Relaxed structures: SrSiO3

In SrSiO3, one Si atom in 8 was replaced by Ge, Sn or Bi. All runs used one cell of 40 atoms, in which the atoms and the lattice relaxed.

SrSiO3 (Pm-3m), relaxed in SG4 (VASP):
{"group": "Pm-3m", "cell": {"a": 3.655}, "sites": [["O", "3c", 0, 0.5, 0.5], ["Si", "1b", 0.5, 0.5, 0.5], ["Sr", "1a", 0, 0, 0]]}

SrSiO3 (Pm-3m), relaxed in r2SCAN+D3(BJ)-ATM (our DFT code):
{"group": "Pm-3m", "cell": {"a": 3.65}, "sites": [["O", "3c", 0, 0.5, 0.5], ["Si", "1b", 0.5, 0.5, 0.5], ["Sr", "1a", 0, 0, 0]]}

Ge substituting for Si in SrSiO3 (Pm-3m), 1 in 8, relaxed in r2SCAN (our DFT code):
{"group": "Pm-3m", "cell": {"a": 7.352}, "sites": [["Ge", "1a", 0, 0, 0], ["O", "6e", 0, 0, 0.2578], ["O", "6f", 0.2508, 0.5, 0.5], ["O", "12h", 0, 0.2513, 0.5], ["Si", "1b", 0.5, 0.5, 0.5], ["Si", "3c", 0, 0.5, 0.5], ["Si", "3d", 0, 0, 0.5], ["Sr", "8g", 0.2514, 0.2514, 0.2514]]}

Ge substituting for Si in SrSiO3 (Pm-3m), 1 in 8, relaxed in PBEsol (our DFT code):
{"group": "Pm-3m", "cell": {"a": 7.342}, "sites": [["Ge", "1a", 0, 0, 0], ["O", "6e", 0, 0, 0.2579], ["O", "6f", 0.2508, 0.5, 0.5], ["O", "12h", 0, 0.2512, 0.5], ["Si", "1b", 0.5, 0.5, 0.5], ["Si", "3c", 0, 0.5, 0.5], ["Si", "3d", 0, 0, 0.5], ["Sr", "8g", 0.2515, 0.2515, 0.2515]]}

Ge substituting for Si in SrSiO3 (Pm-3m), 1 in 8, relaxed in SG4 (VASP):
{"group": "Pm-3m", "cell": {"a": 7.347}, "sites": [["Ge", "1a", 0, 0, 0], ["O", "6e", 0, 0, 0.2579], ["O", "6f", 0.2507, 0.5, 0.5], ["O", "12h", 0, 0.2512, 0.5], ["Si", "1b", 0.5, 0.5, 0.5], ["Si", "3c", 0, 0.5, 0.5], ["Si", "3d", 0, 0, 0.5], ["Sr", "8g", 0.2515, 0.2515, 0.2515]]}

Ge substituting for Si in SrSiO3 (Pm-3m), 1 in 8, relaxed in r2SCAN+D3(BJ)-ATM (our DFT code):
{"group": "Pm-3m", "cell": {"a": 7.336}, "sites": [["Ge", "1a", 0, 0, 0], ["O", "6e", 0, 0, 0.2578], ["O", "6f", 0.2508, 0.5, 0.5], ["O", "12h", 0, 0.2513, 0.5], ["Si", "1b", 0.5, 0.5, 0.5], ["Si", "3c", 0, 0.5, 0.5], ["Si", "3d", 0, 0, 0.5], ["Sr", "8g", 0.2514, 0.2514, 0.2514]]}

Sn substituting for Si in SrSiO3 (Pm-3m), 1 in 8, relaxed in r2SCAN (our DFT code):
{"group": "Pm-3m", "cell": {"a": 7.422}, "sites": [["O", "6e", 0, 0, 0.2694], ["O", "6f", 0.2525, 0.5, 0.5], ["O", "12h", 0, 0.2539, 0.5], ["Si", "1b", 0.5, 0.5, 0.5], ["Si", "3c", 0, 0.5, 0.5], ["Si", "3d", 0, 0, 0.5], ["Sn", "1a", 0, 0, 0], ["Sr", "8g", 0.2546, 0.2546, 0.2546]]}

Sn substituting for Si in SrSiO3 (Pm-3m), 1 in 8, relaxed in PBEsol (our DFT code):
{"group": "Pm-3m", "cell": {"a": 7.412}, "sites": [["O", "6e", 0, 0, 0.2692], ["O", "6f", 0.2524, 0.5, 0.5], ["O", "12h", 0, 0.2537, 0.5], ["Si", "1b", 0.5, 0.5, 0.5], ["Si", "3c", 0, 0.5, 0.5], ["Si", "3d", 0, 0, 0.5], ["Sn", "1a", 0, 0, 0], ["Sr", "8g", 0.2547, 0.2547, 0.2547]]}

Sn substituting for Si in SrSiO3 (Pm-3m), 1 in 8, relaxed in SG4 (VASP):
{"group": "Pm-3m", "cell": {"a": 7.418}, "sites": [["O", "6e", 0, 0, 0.2693], ["O", "6f", 0.2524, 0.5, 0.5], ["O", "12h", 0, 0.2537, 0.5], ["Si", "1b", 0.5, 0.5, 0.5], ["Si", "3c", 0, 0.5, 0.5], ["Si", "3d", 0, 0, 0.5], ["Sn", "1a", 0, 0, 0], ["Sr", "8g", 0.2546, 0.2546, 0.2546]]}

Sn substituting for Si in SrSiO3 (Pm-3m), 1 in 8, relaxed in r2SCAN+D3(BJ)-ATM (our DFT code):
{"group": "Pm-3m", "cell": {"a": 7.406}, "sites": [["O", "6e", 0, 0, 0.2694], ["O", "6f", 0.2525, 0.5, 0.5], ["O", "12h", 0, 0.2539, 0.5], ["Si", "1b", 0.5, 0.5, 0.5], ["Si", "3c", 0, 0.5, 0.5], ["Si", "3d", 0, 0, 0.5], ["Sn", "1a", 0, 0, 0], ["Sr", "8g", 0.2546, 0.2546, 0.2546]]}

Bi substituting for Si in SrSiO3 (Pm-3m), 1 in 8, relaxed in r2SCAN (our DFT code):
40
Lattice="7.7201 -0.053 0.0498 -0.0527 7.729 0.0865 0.0489 0.0859 7.7897" pbc="T T T"
Sr 7.542 4.042 0.275
Si 5.774 1.524 1.611
Bi 1.97 1.906 1.94
O 1.871 7.367 1.898
O 7.323 1.936 2.026
O 5.643 4.183 2.041
O 1.896 4.275 2.037
O 5.657 7.626 1.976
O 4.238 1.95 2.057
O 3.902 5.913 2.142
O 7.4 5.893 2.098
Si 5.728 5.839 2.305
Si 2.271 5.842 2.418
Sr 7.525 3.939 3.844
O 1.992 5.844 4.04
O 5.738 5.854 4.024
Sr 7.656 0.011 4.052
Sr 4.027 3.812 4.105
Sr 4.001 0.12 4.245
O 1.949 1.896 4.323
O 5.938 1.952 4.284
O 1.839 3.986 5.685
O 7.669 5.706 5.763
Si 1.672 5.786 5.837
Si 5.866 2.188 5.949
Si 1.571 2.365 5.877
O 4.069 5.712 5.866
Si 5.787 5.822 5.948
O 1.881 7.462 5.887
O 5.882 7.553 5.944
O 4.195 1.99 5.995
O 5.91 3.917 5.966
O 7.671 2.017 6.056
O 2.015 2.025 7.442
O 1.886 5.66 7.498
Sr 3.791 7.6 7.607
O 5.833 5.819 7.674
O 5.888 1.899 7.774
Sr 3.94 4.074 7.796
Sr 0.021 7.573 7.762

Bi substituting for Si in SrSiO3 (Pm-3m), 1 in 8, relaxed in SG4 (VASP):
40
Lattice="7.6824 -0.0395 0.0408 -0.0392 7.6735 0.0577 0.04 0.057 7.7166" pbc="T T T"
Sr 7.534 4.011 0.204
Si 5.746 1.565 1.631
Bi 1.945 1.906 1.93
O 1.873 7.331 1.866
O 5.627 7.586 1.947
O 7.324 1.921 1.997
O 4.192 1.964 2.035
O 5.664 4.102 1.98
O 1.861 4.203 1.979
O 7.412 5.852 2.042
O 3.885 5.822 2.071
Si 5.715 5.788 2.177
Si 2.227 5.781 2.33
Sr 7.494 3.908 3.814
Sr 4.016 3.787 4.033
O 1.972 5.776 3.977
O 5.723 5.799 3.955
Sr 7.581 7.66 4.047
Sr 3.967 0.095 4.157
O 1.948 1.866 4.234
O 5.892 1.921 4.181
O 1.852 3.932 5.649
O 7.634 5.673 5.735
Si 1.602 2.285 5.809
Si 1.721 5.74 5.779
O 4.014 5.689 5.789
O 1.875 7.436 5.8
O 4.126 1.962 5.905
Si 5.824 2.095 5.872
O 5.862 3.876 5.895
Si 5.759 5.778 5.872
O 5.847 7.542 5.873
O 7.638 1.985 5.959
O 2.01 1.969 7.386
O 1.909 5.634 7.459
Sr 3.775 7.555 7.532
O 5.777 5.79 7.637
O 5.842 1.874 7.694
Sr 3.918 4 7.696
Sr 0.032 7.519 7.671
